Relaxed structures: CuZr

Biaxial strain was applied to CuZr in the (010) plane. Positive strain is tensile. The atoms and the rest of the lattice relaxed, so that the only stress is the imposed one.

CuZr (Cm), unstable to distortion according to a learned potential, relaxed in PBE:
{"group": "Cm", "cell": {"a": 6.537, "b": 8.28, "c": 5.367, "beta": 104.24}, "sites": [["Cu", "2a", 0.2189, 0.5, 0.4492], ["Cu", "2a", 0.3025, 0, 0.4355], ["Cu", "4b", 0.1959, 0.2498, 0.1514], ["Zr", "2a", 0.4071, 0.5, 0.0045], ["Zr", "2a", 0.4086, 0, 0.9772], ["Zr", "4b", 0.0474, 0.2226, 0.5932]]}

CuZr (Cm), -3% biaxial strain in the (010) plane, relaxed in PBE:
{"group": "Cm", "cell": {"a": 6.344, "b": 8.534, "c": 5.198, "beta": 104.08}, "sites": [["Cu", "2a", 0.2158, 0.5, 0.4568], ["Cu", "2a", 0.2979, 0, 0.4336], ["Cu", "4b", 0.1986, 0.2505, 0.147], ["Zr", "2a", 0.4103, 0.5, 0.0105], ["Zr", "2a", 0.4118, 0, 0.9734], ["Zr", "4b", 0.0452, 0.2227, 0.5936]]}

CuZr (Cm), -1.5% biaxial strain in the (010) plane, relaxed in PBE:
{"group": "Cm", "cell": {"a": 6.442, "b": 8.405, "c": 5.279, "beta": 104.08}, "sites": [["Cu", "2a", 0.2175, 0.5, 0.4528], ["Cu", "2a", 0.2999, 0, 0.4346], ["Cu", "4b", 0.1973, 0.2502, 0.1492], ["Zr", "2a", 0.409, 0.5, 0.0078], ["Zr", "2a", 0.4102, 0, 0.9757], ["Zr", "4b", 0.0461, 0.223, 0.5932]]}

CuZr (Cm), +1.5% biaxial strain in the (010) plane, relaxed in PBE:
{"group": "Cm", "cell": {"a": 6.638, "b": 8.154, "c": 5.44, "beta": 104.08}, "sites": [["Cu", "2a", 0.2197, 0.5, 0.447], ["Cu", "2a", 0.3053, 0, 0.4368], ["Cu", "4b", 0.1946, 0.2492, 0.1526], ["Zr", "2a", 0.4051, 0.5, 0.002], ["Zr", "2a", 0.4075, 0, 0.9776], ["Zr", "4b", 0.0484, 0.2217, 0.5935]]}

CuZr (Cm), +3% biaxial strain in the (010) plane, relaxed in PBE:
{"group": "Cm", "cell": {"a": 6.737, "b": 8.019, "c": 5.52, "beta": 104.08}, "sites": [["Cu", "2a", 0.2212, 0.5, 0.4447], ["Cu", "2a", 0.3083, 0, 0.4382], ["Cu", "4b", 0.1929, 0.2483, 0.1539], ["Zr", "2a", 0.4019, 0.5, 0.9977], ["Zr", "2a", 0.4058, 0, 0.9774], ["Zr", "4b", 0.0502, 0.2208, 0.5949]]}

CuZr (Cm), +3% biaxial strain in the (010) plane, other dimensions held, relaxed in PBE:
{"group": "Cm", "cell": {"a": 6.737, "b": 8.282, "c": 5.52, "beta": 104.08}, "sites": [["Cu", "2a", 0.2216, 0.5, 0.4456], ["Cu", "2a", 0.3043, 0, 0.4378], ["Cu", "4b", 0.1943, 0.2492, 0.1527], ["Zr", "2a", 0.4056, 0.5, 0.0023], ["Zr", "2a", 0.4064, 0, 0.98], ["Zr", "4b", 0.0484, 0.2226, 0.5922]]}
